Orthorhombic Lu3MnFe2Sn6 from first principles

The starting structure is that of LuMnGe2 (Cmmm), with the Mn on one of its sites replaced by Fe, and Ge replaced by Sn.

VASP relaxed the atoms and the lattice in PBE, with PBE PAW potentials (Mn_pv, Fe_pv, Sn_d, Lu_3), a 520 eV cutoff, Gaussian smearing of 0.1 eV and 5×5×3 k-points along the computed cell's own vectors. The spins are collinear and spin–orbit coupling is left out, so no moment has an orbital part. An atom's moment is the part within a sphere round it, so the atoms' moments needn't add up to the cell's. In a test, such moments on V to Ni lay typically 0.2 to 0.4 μB from measured ordered moments. In a test, a search of spin orders like the one below ended with antiparallel spins for three in four known antiferromagnets, and with parallel ones for seven in eight ferromagnets.

Computing times, on virtual CPUs of a shared Intel Xeon server
Method | k-points | Work | Runs | Total CPU time
PBE (VASP) | 5×5×3 | 1 cell of 24 atoms, relaxed | 4 | 12 h
A total includes any relaxation, mostly from another method's geometry, and further runs for band edges, spin states, other properties or references, whose cells and meshes can differ.

The PBE formation energy is against the pure elements, each relaxed by the same method, and has no fitted corrections. In a test on known compounds, such values lay typically 0.05 eV per atom from measured enthalpies, and over 0.18 in one case of ten. It doesn't show whether the crystal is stable against other compounds.

Property | Method and value
Net spin moment of the 24-atom cell | PBE gives 13.18 μB
Formation energy | PBE gives −0.293 eV/atom
Volume | PBE gives 21.14 Å³ per atom

In PBE the state given has parallel spins, and no gap or one of under 0.1 eV. Its spins started with sizes of 4 μB on Mn and 3 μB on Fe. The crystal was first relaxed from a start with parallel spins, and two other patterns of signs were then tried at that geometry. The first state is the one given. The nearest other had antiparallel spins that don't cancel, with a net moment of 1.86 μB for this cell, and lay 14 meV per atom of Fe or Mn above it. An order that wasn't tried may lie lower. The relaxation kept the symmetry of the atoms and their starting spins. Any distortions of under 0.02 Å were then averaged out.

The crystal is orthorhombic, Cmmm (No. 65), with a = 5.844 Å, b = 19.461 Å, c = 8.924 Å. These and the sites are of the conventional cell, and the computed one has 24 atoms.

Element | Site | Position | Spin moment in PBE (μB)
Mn | 4l | 0, 1/2, 0.2487 | 2.97
Fe | 8m | 1/4, 1/4, 0.2570 | 2.22
Sn | 4j | 0, 0.2029, 1/2 | −0.06
Sn | 8n | 0, 0.3603, 0.1639 | −0.08
Sn | 4g | 0.2396, 0, 0 | −0.06
Sn | 4h | 0.2433, 0, 1/2 | −0.02
Sn | 4i | 0, 0.2056, 0 | −0.05
Lu | 8n | 0, 0.0954, 0.2580 | −0.10
Lu | 4j | 0, 0.3590, 1/2 | −0.12